Cubic TaNbMoPd from first principles

TaNbMoPd was modelled from TaNbMoRh (F-43m) by replacing Rh by Pd.

How was it computed?
Structure relaxed by r2SCAN in our DFT code. Relaxed separately: PBEsol (our DFT code).

Computing times, on virtual CPUs of a shared AMD EPYC server
Method | k-points | One run
r2SCAN (our DFT code) | 10×10×10 | 30 s on 1 CPU
PBEsol (our DFT code) | 10×10×10 | 24 s on 1 CPU
MS2 (GPAW) | 10×10×10 | not given
mBEEF (VASP) | 10×10×10 | not given
HSE06 (our DFT code) | 8×8×8 | 34 s on 4 CPUs
One run is the wall time to compute the 4-atom cell from scratch, at fixed geometry with those k-points, plus any analysis of its bands, orbitals and charges, which differs between methods.

The plasma energy is the unscreened one, from the bands' slopes on the Fermi surface, which was sampled on a fine grid of its own, and not on the k-mesh. It is not the plasmon's energy, which is shifted by transitions between bands. Among metals that have been measured, Drude fits to optical data mostly come within 10% of such values for simple and noble metals. They are up to about 40% lower for transition metals and their compounds, and lower still for strongly correlated ones. Spin-orbit coupling can matter with Ta: in tests on metals with 5d elements, it lowered the plasma energy by 5% typically and 17% at most. The product ρλ of resistivity and mean free path follows from the Fermi surface alone, which was sampled on a fine grid of its own, and not on the k-mesh. It assumes one mean free path λ for all electrons, and gives neither ρ nor λ by itself. The smaller it is, the less resistivity a thin film's or wire's surfaces add. As a guide to real films it is rough: among metals that have been measured, fits to resistivity against thickness match it for some, and are larger for most, at times tenfold. Spin-orbit coupling can matter with Ta: in tests on W and Pt, it raised ρλ by 10 to 25%.

What does the calculation predict?
Formation energy (eV/atom): r2SCAN gives −0.088, PBEsol gives −0.096
Volume per atom (Å³): r2SCAN gives 16.62, PBEsol gives 16.29
Drude plasma energy (mean over directions), in eV: r2SCAN gives 5.65, PBEsol gives 5.71
Resistivity times mean free path, ρλ (mean over directions), in 10⁻¹⁶ Ω m²: r2SCAN gives 6.61, PBEsol gives 6.45

It has no band gap in r2SCAN. It has none in HSE06 either.

What is known of its stability?
At 0 K, PBEsol finds an imaginary vibration in a supercell of 256 atoms, which may only come from too few k-points.

Where are the atoms?
The crystal is cubic (F-43m). Its primitive cell in POSCAR format:
TaNbMoPd
1.0
0 3.2155 3.2155
3.2155 0 3.2155
3.2155 3.2155 0
Nb Mo Pd Ta
1 1 1 1
Direct
0.5 0.5 0.5
0.75 0.75 0.75
0.25 0.25 0.25
0 0 0